In2Al2As2PSb (Amm2)

This crystal was modelled from In2Al2P3Sb (Amm2; itself made from InP by substitution) by replacing 66.7% of the P by As in an ordered pattern.

How was it computed?
VASP relaxed the cell in PBEsol, with PBE PAW potentials (Al, P, As, In_d, Sb), a 450 eV cutoff, Gaussian smearing of 0.02 eV. A copy was also relaxed with the machine-learned potential PET-OMAD-S and r2SCAN (VASP).

Computing times, on virtual CPUs of a shared server
Method | k-points | One run
PBEsol (VASP) | 7×4×4 | 2.2 min on 1 CPU
r2SCAN (VASP) | 7×4×4 | 2.4 min on 2 CPUs
PET-OMAD-S | n/a | under 1 s on 1 CPU
One run is the wall time to compute the 8-atom cell from scratch, at fixed geometry with those k-points, plus any analysis of its bands, orbitals and charges, which differs between methods.

The formation energy's elemental references include orthorhombic P.

Where are the atoms?
The crystal is orthorhombic (Amm2). Its primitive cell in POSCAR format:
In2Al2As2PSb
1.0
4.2015 0 0
0 4.2011 5.9459
0 -4.2011 5.9459
Al As P In Sb
2 2 1 2 1
Direct
0.5 0.5112 0.5112
0.5 0.994 0.994
0.5 0.8674 0.363
0.5 0.363 0.8674
0 0.8853 0.8853
0 0.5113 0.9843
0 0.9843 0.5113
0 0.3835 0.3835

What is known of its stability?
At 0 K, PBEsol finds no imaginary vibration at the zone centre. Its PBEsol energy of mixing from In2Al2P3Sb and In2Al2As3Sb in the Amm2 structure is +6 meV/atom.

What does the calculation predict?
Method | Band gap (eV) | Formation energy (eV/atom) | Volume per atom (Å³) | Bulk modulus (GPa)
PBEsol | 0.22 | −0.226 | 26.24 | 61
PET-OMAD-S | n/a | −0.231 | 26.20 | 58
r2SCAN | 0.69 | n/a | 26.41 | n/a

The PBEsol gap is so narrow that the bands may be crossed or inverted. The tight-binding model GFN1-xTB has no result, as it failed a test of convergence.